Relaxed structures: Cu3VSe4

In Cu3VSe4, a fraction x of the Se atoms was replaced by S. Every composition used one cell of 8 atoms with 4 of these sites, and the atoms and the lattice relaxed.

Cu3VSe4 (P-43m), relaxed in PBEsol (Quantum ESPRESSO):
{"group": "P-43m", "cell": {"a": 5.499}, "sites": [["Cu", "3d", 0, 0, 0.5], ["Se", "4e", 0.2467, 0.2467, 0.2467], ["V", "1a", 0, 0, 0]]}

Cu3VSe4 (P-43m), relaxed in AM05 (VASP):
{"group": "P-43m", "cell": {"a": 5.548}, "sites": [["Cu", "3d", 0, 0, 0.5], ["Se", "4e", 0.2439, 0.2439, 0.2439], ["V", "1a", 0, 0, 0]]}

Cu3VSe3S (R3m), relaxed in r2SCAN (VASP):
{"group": "R3m", "cell": {"a": 7.751, "c": 9.755}, "sites": [["Cu", "9b", 0.1697, 0.3393, 0.8359], ["S", "3a", 0, 0, 0.2266], ["Se", "9b", 0.1682, 0.3364, 0.5885], ["V", "3a", 0, 0, 0.0003]]}

Cu3VSe3S (R3m), relaxed in PBEsol (Quantum ESPRESSO):
{"group": "R3m", "cell": {"a": 7.631, "c": 9.619}, "sites": [["Cu", "9b", 0.1694, 0.3389, 0.8357], ["S", "3a", 0, 0, 0.2296], ["Se", "9b", 0.0025, 0.5013, 0.2543], ["V", "3a", 0, 0, 0.0003]]}

Cu3VSe3S (R3m), relaxed in AM05 (VASP):
{"group": "R3m", "cell": {"a": 7.698, "c": 9.699}, "sites": [["Cu", "9b", 0.1697, 0.3394, 0.8357], ["S", "3a", 0, 0, 0.2276], ["Se", "9b", 0.1674, 0.3348, 0.5883], ["V", "3a", 0, 0, 0.0003]]}

Cu3VSe2S2 (Cmm2), relaxed in PBEsol (Quantum ESPRESSO):
{"group": "Cmm2", "cell": {"a": 7.503, "b": 7.786, "c": 5.4}, "sites": [["Cu", "2a", 0, 0, 0.4941], ["Cu", "4c", 0.25, 0.25, 0.0107], ["S", "4e", 0, 0.23, 0.2389], ["Se", "4d", 0.2434, 0.5, 0.7531], ["V", "2a", 0, 0, 0.0005]]}

Cu3VSe2S2 (Cmm2), relaxed in AM05 (VASP):
{"group": "Cmm2", "cell": {"a": 7.556, "b": 7.842, "c": 5.443}, "sites": [["Cu", "2a", 0, 0, 0.4931], ["Cu", "4c", 0.25, 0.25, 0.011], ["S", "4e", 0, 0.2282, 0.2366], ["Se", "4d", 0.2461, 0.5, 0.7555], ["V", "2a", 0, 0, 0.0006]]}

Cu3VSeS3 (R3m), relaxed in PBEsol (Quantum ESPRESSO):
{"group": "R3m", "cell": {"a": 7.653, "c": 9.092}, "sites": [["Cu", "9b", 0.1693, 0.3386, 0.836], ["S", "9b", 0.0208, 0.5104, 0.7497], ["Se", "3a", 0, 0, 0.7428], ["V", "3a", 0, 0, 0.0003]]}

Cu3VSeS3 (R3m), relaxed in AM05 (VASP):
{"group": "R3m", "cell": {"a": 7.703, "c": 9.157}, "sites": [["Cu", "9b", 0.1695, 0.3389, 0.836], ["S", "9b", 0.0232, 0.5116, 0.7488], ["Se", "3a", 0, 0, 0.7454], ["V", "3a", 0, 0, 0.0003]]}

Cu3VS4 (P-43m), relaxed in r2SCAN (VASP):
{"group": "P-43m", "cell": {"a": 5.376}, "sites": [["Cu", "3d", 0, 0, 0.5], ["S", "4e", 0.2367, 0.2367, 0.2367], ["V", "1a", 0, 0, 0]]}

Cu3VS4 (P-43m), relaxed in PBEsol (Quantum ESPRESSO):
{"group": "P-43m", "cell": {"a": 5.306}, "sites": [["Cu", "3d", 0, 0, 0.5], ["S", "4e", 0.2396, 0.2396, 0.2396], ["V", "1a", 0, 0, 0]]}

Cu3VS4 (P-43m), relaxed in AM05 (VASP):
{"group": "P-43m", "cell": {"a": 5.345}, "sites": [["Cu", "3d", 0, 0, 0.5], ["S", "4e", 0.2374, 0.2374, 0.2374], ["V", "1a", 0, 0, 0]]}
